Relaxed structures: GaBAsSb

One point defect at a time was put into GaBAsSb: Sb-on-Ga antisite; As vacancy; Ga-on-Sb antisite. The perfect cell has 32 atoms. Its lattice was held, and the atoms relaxed.

GaBAsSb (Pmm2), relaxed in r2SCAN+SOC:
{"group": "Pmm2", "cell": {"a": 3.809, "b": 3.849, "c": 5.596}, "sites": [["As", "1c", 0.5, 0, 0.2186], ["B", "1a", 0, 0, 0.0146], ["Ga", "1d", 0.5, 0.5, 0.4803], ["Sb", "1b", 0, 0.5, 0.7865]]}

A neutral Sb-on-Ga antisite in GaBAsSb (Pmm2), 32-atom cell, relaxed in r2SCAN:
{"group": "Fmm2", "cell": {"a": 15.238, "b": 15.395, "c": 11.191}, "sites": [["As", "8c", 0, 0.1247, 0.1379], ["As", "8c", 0, 0.1416, 0.6592], ["As", "16e", 0.249, 0.1252, 0.6404], ["B", "16e", 0.1247, 0.1263, 0.237], ["B", "16e", 0.1269, 0.1269, 0.7465], ["Ga", "4a", 0, 0, 0.0083], ["Ga", "8b", 0.25, 0.25, 0.0106], ["Ga", "8c", 0, 0.248, 0.0068], ["Ga", "8d", 0.2483, 0, 0.5094], ["Sb", "4a", 0, 0, 0.5183], ["Sb", "8d", 0.1261, 0, 0.857], ["Sb", "8d", 0.1302, 0, 0.3439], ["Sb", "16e", 0.1262, 0.2478, 0.3571]]}

A neutral Sb-on-Ga antisite in GaBAsSb (Pmm2), 32-atom cell, relaxed in PBEsol:
{"group": "Fmm2", "cell": {"a": 15.113, "b": 15.339, "c": 11.166}, "sites": [["As", "8c", 0, 0.1252, 0.1387], ["As", "8c", 0, 0.1411, 0.6602], ["As", "16e", 0.249, 0.1251, 0.6415], ["B", "16e", 0.1246, 0.1264, 0.2366], ["B", "16e", 0.1273, 0.1266, 0.7464], ["Ga", "4a", 0, 0, 0.0088], ["Ga", "8b", 0.25, 0.25, 0.0113], ["Ga", "8c", 0, 0.2486, 0.0068], ["Ga", "8d", 0.2479, 0, 0.51], ["Sb", "4a", 0, 0, 0.5188], ["Sb", "8d", 0.1263, 0, 0.8562], ["Sb", "8d", 0.1306, 0, 0.3426], ["Sb", "16e", 0.1264, 0.2478, 0.3557]]}

A neutral Ga-on-Sb antisite in GaBAsSb (Pmm2), 32-atom cell, relaxed in r2SCAN:
{"group": "Fmm2", "cell": {"a": 15.238, "b": 15.395, "c": 11.191}, "sites": [["As", "16e", 0.1237, 0.1238, 0.7699], ["As", "16e", 0.1255, 0.1263, 0.2629], ["B", "8c", 0, 0.1231, 0.3661], ["B", "8c", 0, 0.1273, 0.8739], ["B", "16e", 0.2472, 0.1242, 0.3677], ["Ga", "4a", 0, 0, 0.4467], ["Ga", "8d", 0.096, 0, 0.6395], ["Ga", "8d", 0.1324, 0, 0.1343], ["Ga", "16e", 0.1255, 0.2473, 0.6354], ["Sb", "4a", 0, 0, 0.9856], ["Sb", "8b", 0.25, 0.25, 0.4807], ["Sb", "8c", 0, 0.2459, 0.4833], ["Sb", "8d", 0.2343, 0, 0.4841]]}

A neutral Ga-on-Sb antisite in GaBAsSb (Pmm2), 32-atom cell, relaxed in PBEsol:
{"group": "Fmm2", "cell": {"a": 15.113, "b": 15.339, "c": 11.166}, "sites": [["As", "16e", 0.1239, 0.1234, 0.7712], ["As", "16e", 0.1254, 0.1264, 0.2637], ["B", "8c", 0, 0.1238, 0.3651], ["B", "8c", 0, 0.1273, 0.874], ["B", "16e", 0.2473, 0.1239, 0.3676], ["Ga", "4a", 0, 0, 0.4442], ["Ga", "8d", 0.094, 0, 0.6394], ["Ga", "8d", 0.1328, 0, 0.1342], ["Ga", "16e", 0.1259, 0.2468, 0.6362], ["Sb", "4a", 0, 0, 0.9847], ["Sb", "8b", 0.25, 0.25, 0.4791], ["Sb", "8c", 0, 0.2458, 0.4827], ["Sb", "8d", 0.2331, 0, 0.4838]]}

A neutral Ga-on-Sb antisite in GaBAsSb (Pmm2), 32-atom cell, relaxed in r2SCAN+SOC:
{"group": "Fmm2", "cell": {"a": 15.235, "b": 15.394, "c": 11.192}, "sites": [["As", "16e", 0.1237, 0.1238, 0.7699], ["As", "16e", 0.1255, 0.1263, 0.263], ["B", "8c", 0, 0.123, 0.3662], ["B", "8c", 0, 0.1273, 0.8738], ["B", "16e", 0.2472, 0.1242, 0.3677], ["Ga", "4a", 0, 0, 0.4472], ["Ga", "8d", 0.0962, 0, 0.6394], ["Ga", "8d", 0.1323, 0, 0.1343], ["Ga", "16e", 0.1255, 0.2473, 0.6355], ["Sb", "4a", 0, 0, 0.9855], ["Sb", "8b", 0.25, 0.25, 0.4807], ["Sb", "8c", 0, 0.2459, 0.4832], ["Sb", "8d", 0.2345, 0, 0.4841]]}
